Computed properties of Rh3Ag2 (R-3m)

This crystal was derived from Rh3Pd2 (R-3m) by replacing Pd by Ag.

r2SCAN: meta-GGA DFT (VASP), gave the structure
PBEsol: plane-wave DFT (VASP), relaxed for itself
SevenNet-l3i5: machine-learned potential, relaxed for itself

Computing times, on virtual CPUs of a shared Intel Xeon server
Method | k-points | One run
r2SCAN (VASP) | 16×16×16 | 2.9 min on 12 CPUs
PBEsol (VASP) | 16×16×16 | 78 s on 4 CPUs
SevenNet-l3i5 | n/a | under 1 s on 1 CPU
One run is the wall time to compute the 5-atom cell from scratch, at fixed geometry with those k-points, plus any analysis of its bands, orbitals and charges, which differs between methods.

The density of states is a broadened average over interpolated bands, and can be 20% or more from the value at the Fermi level itself.

The crystal is trigonal (R-3m). Its primitive cell in JSON:
{"lattice_angstrom": [[-1.376, 2.3833, 0.0], [1.376, 2.3833, 0.0], [-1.376, -0.7944, -11.4669]], "species": ["Rh", "Rh", "Rh", "Ag", "Ag"], "fractional": [[0.0, 0.0, 0.0], [0.3952, 0.2095, 0.8143], [0.6048, 0.7905, 0.1857], [0.2024, 0.5952, 0.3928], [0.7976, 0.4048, 0.6072]]}

Method | Formation energy (eV/atom) | Volume per atom (Å³) | Bulk modulus (GPa) | Density of states at E_F (states/eV per atom)
r2SCAN | 0.113 | 15.04 | n/a | 1.12
PBEsol | 0.113 | 14.63 | n/a | 1.13
SevenNet-l3i5 | 0.082 | 15.68 | 162 | n/a

It has no band gap in r2SCAN, and the states at the Fermi level are mainly Rh d.

At 0 K, SevenNet-l3i5 finds no imaginary vibration in a supercell of 80 atoms. In r2SCAN it is unstable against its elements.